Relaxed structures: Mo2VS4Se2

Sheets with different numbers of layers were taken from layered Mo2VS4Se2, stacked as in the bulk. Each sheet stands free in vacuum, and its atoms and in-plane lattice relaxed.

A sheet of Mo2VS4Se2 (Cm), 1 layer, relaxed in PBE+D3(BJ) (VASP):
9
Lattice="8.4778 0.0006 0 -0.6042 3.1426 0 0 0 16.2416" pbc="T T F"
S 7.286 1.401 6.503
S 4.21 2.439 6.48
S 1.845 0.355 6.585
Mo 5.446 1.047 8
V 2.43 2.097 8.003
Mo 7.861 3.141 8.052
S 4.207 2.438 9.511
Se 1.876 0.361 9.694
Se 7.236 1.391 9.762

A sheet of Mo2VS4Se2 (Cm), 2 layers, spin-polarized, relaxed in PBE+D3(BJ) (VASP):
18
Lattice="8.4631 0.0016 0 -0.6028 3.1352 0 0 0 22.1846" pbc="T T F"
S 1.849 0.355 6.544
S 7.268 1.397 6.461
S 4.206 2.434 6.463
Mo 5.447 1.047 7.991
V 2.435 2.094 7.996
Mo 7.845 3.134 8.018
S 4.208 2.435 9.504
Se 1.866 0.359 9.662
Se 7.239 1.392 9.73
S 3.6 0.692 12.456
S 0.643 1.749 12.546
S 6.064 2.791 12.477
V 1.832 0.352 13.968
Mo 7.25 1.394 14.012
Mo 4.234 2.44 13.968
S 3.599 0.692 15.486
Se 0.673 1.755 15.659
Se 6.026 2.784 15.728
